Yb3Ag2HgGe3 (Imm2)

This crystal was modelled from YbAgGe (P-62m) by replacing 33.3% of the Ag by Hg in an ordered pattern, then rearranging the Hg and Ag atoms into a pattern of space group Imm2.

We optimised the atoms and lattice with plane-wave r2SCAN in our DFT code, keeping the symmetry. We then ran the hybrid HSE06 (our DFT code) on the result. For comparison we relaxed it with PBEsol (our DFT code) and the machine-learned potential SevenNet-l3i5.

Computing times, on virtual CPUs of a shared AMD EPYC server
Method | k-points | One run
r2SCAN (our DFT code) | 6×6×6 | 2.5 min on 16 CPUs
r2SCAN (VASP) | 6×6×6 | not given
PBEsol (our DFT code) | 6×6×6 | 4.2 min on 4 CPUs
LAK (VASP) | 6×6×6 | not given
MS-PBEl (VASP) | 6×6×6 | not given
HSE06 (our DFT code) | 6×6×6 | 13 min on 16 CPUs
HSE12s (our DFT code) | 6×6×6 | 14 min on 16 CPUs
SevenNet-l3i5 | n/a | under 1 s on 1 CPU
One run is the wall time to compute the 18-atom cell from scratch, at fixed geometry with those k-points, plus any analysis of its bands, orbitals and charges, which differs between methods.

HSE06 tends to make a metal's bands too wide and its moments too large, so a GGA is often nearer to measurement. The density of states is a broadened average over interpolated bands, and can be 20% or more from the value at the Fermi level itself. The k-mesh alone can make changes of about 3% in the density of states, so its trend here is hardly resolved. A review of the runs doubts the density of states from r2SCAN (our DFT code) and PBEsol (our DFT code), as the average over energy may be far from the value at the Fermi level itself, and can even change the other way.

Property | Method and value
Formation energy (eV/atom) | r2SCAN gives −0.578, PBEsol gives −0.575, SevenNet-l3i5 gives −0.511
Volume per atom (Å³) | r2SCAN gives 21.10, PBEsol gives 20.40, SevenNet-l3i5 gives 21.99
Bulk modulus (GPa) | SevenNet-l3i5 gives 57
Density of states within 0.4 eV of E_F (states/eV per atom) | r2SCAN gives 4.44, HSE06 gives 0.55, PBEsol gives 4.39

It has no band gap in r2SCAN. It has none in HSE06 or HSE12s either. In VASP, r2SCAN gives a density of states within 0.4 eV of E_F of 0.48 states/eV per atom.

At 0 K, SevenNet-l3i5 finds no imaginary vibration at the zone centre.

The crystal is orthorhombic, Imm2 (No. 44), with a = 8.531 Å, b = 12.462 Å, c = 7.146 Å. Its sites are Ge 4c (0.254, 0, 0.243), 4d (0, 0.3395, 0.244), 4d (0, 0.1686, 0.732); Ag 2a (0, 0, 0.492), 2b (1/2, 0, 0.489), 4d (0, 0.3765, 0.615); Hg 4d (0, 0.1295, 0.116); Yb 4c (0.247, 0, 0.819), 8e (0.250, 0.2097, 0.448).